Relaxed structures: UOs2Si2

One point defect at a time was put into UOs2Si2: Si vacancy; Os vacancy. The perfect cell has 30 atoms. In each cell the atoms and the lattice relaxed.

UOs2Si2 (C2/m), spin-polarized, relaxed in PBEsol:
{"group": "C2/m", "cell": {"a": 5.806, "b": 9.534, "c": 4.108, "beta": 134.91}, "sites": [["Os", "4h", 0, 0.2497, 0.5], ["Si", "4g", 0, 0.3763, 0], ["U", "2a", 0, 0, 0]]}

A neutral Si vacancy in UOs2Si2 (C2/m), 30-atom cell, spin-polarized, relaxed in PBEsol:
29
Lattice="6.1724 2.0339 4.6543 6.1724 2.0339 -4.6543 -0.0053 8.1517 0" pbc="T T T"
Os 4.122 2.035 -2.347
Os 8.217 10.185 -2.347
Os 6.179 4.142 -2.209
Os 4.159 6.11 -2.169
Os 8.181 6.11 -2.169
Os 6.16 8.078 -2.209
Si 2.038 2.105 -1.204
Si 2 6.041 -1.197
Si 10.339 6.178 -1.197
Si 10.302 10.114 -1.204
Si 6.172 2.034 -1.148
Si 6.17 6.11 -0.66
U 8.261 4.044 0.031
U 4.034 4.067 0.008
U 4.078 8.176 0.031
U 8.306 8.152 0.008
Si 6.172 2.034 1.184
Si 2.007 2.084 1.151
Si 1.982 6.063 1.161
Si 10.357 6.157 1.161
Si 10.333 10.135 1.151
Os 4.198 6.104 2.057
Os 8.142 6.115 2.057
Os 6.18 4.185 2.182
Os 6.159 8.035 2.182
Os 4.092 2.041 2.338
Os 8.248 10.179 2.338
U 6.172 2.034 4.562
U 6.17 6.11 4.616

A neutral Os vacancy in UOs2Si2 (C2/m), 30-atom cell, spin-polarized, relaxed in PBEsol:
{"group": "C2", "cell": {"a": 12.968, "b": 9.409, "c": 8.209, "beta": 108.35}, "sites": [["Os", "2a", 0, 0.2566, 0], ["Os", "2a", 0, 0.7377, 0], ["Os", "2b", 0, 0.2504, 0.5], ["Os", "4c", 0.1657, 0.2486, 0.8311], ["Os", "4c", 0.1685, 0.7512, 0.8361], ["Os", "4c", 0.1686, 0.2574, 0.3361], ["Os", "4c", 0.1691, 0.7459, 0.3323], ["Si", "4c", 0.0008, 0.6389, 0.7224], ["Si", "4c", 0.0009, 0.3831, 0.747], ["Si", "4c", 0.1483, 0.8607, 0.5722], ["Si", "4c", 0.1632, 0.1164, 0.5793], ["Si", "4c", 0.1643, 0.1251, 0.0843], ["Si", "4c", 0.1655, 0.8761, 0.0843], ["U", "4c", 0.0001, 0.9981, 0.7521], ["U", "4c", 0.1646, 0.5005, 0.0836], ["U", "4c", 0.1676, 0.5007, 0.5809]]}
